Crystal record: Ga2Al2NSb3 (P-4m2)

Ga2Al2NSb3 was derived from Ga2Al2AsSb3 (P-4m2; itself made from GaSb by substitution) by replacing As by N.

We optimised the atoms and lattice with plane-wave PBEsol in VASP, keeping the symmetry. For comparison we relaxed it with the machine-learned potential MACE-MPA-0.

Computing times, on virtual CPUs of a shared server
Method | k-points | One run
PBEsol (VASP) | 9×9×3 | 93 s on 1 CPU
MACE-MPA-0 | n/a | under 1 s on 1 CPU
One run is the wall time to compute the 8-atom cell from scratch, at fixed geometry with those k-points, plus any analysis of its bands, orbitals and charges, which differs between methods.

A machine-learned potential finds that this structure, once disturbed, distorts and gains at least 112 meV per atom. The density of states is a broadened average over interpolated bands, and can be 20% or more from the value at the Fermi level itself.

Tetragonal, P-4m2 (No. 115), with a = 4.053 Å, c = 11.536 Å
Al 2g (1/2, 0, 0.1444)
Ga 2g (0, 1/2, 0.4289)
N 1d (0, 0, 1/2)
Sb 2f (1/2, 1/2, 0.2858), 1a (0, 0, 0)

Property | Method and value
Formation energy (eV/atom) | PBEsol gives 0.109, MACE-MPA-0 gives 0.034
Volume per atom (Å³) | PBEsol gives 23.69, MACE-MPA-0 gives 24.30
Bulk modulus (GPa) | MACE-MPA-0 gives 56
Density of states at E_F (states/eV per atom) | PBEsol gives 0.22
Highest phonon at Γ (cm⁻¹) | PBEsol gives 352, MACE-MPA-0 gives 368

It has no band gap in PBEsol.

At 0 K, PBEsol finds it unstable, with imaginary vibration at the zone centre (down to 26i cm⁻¹). In PBEsol it is unstable against its elements.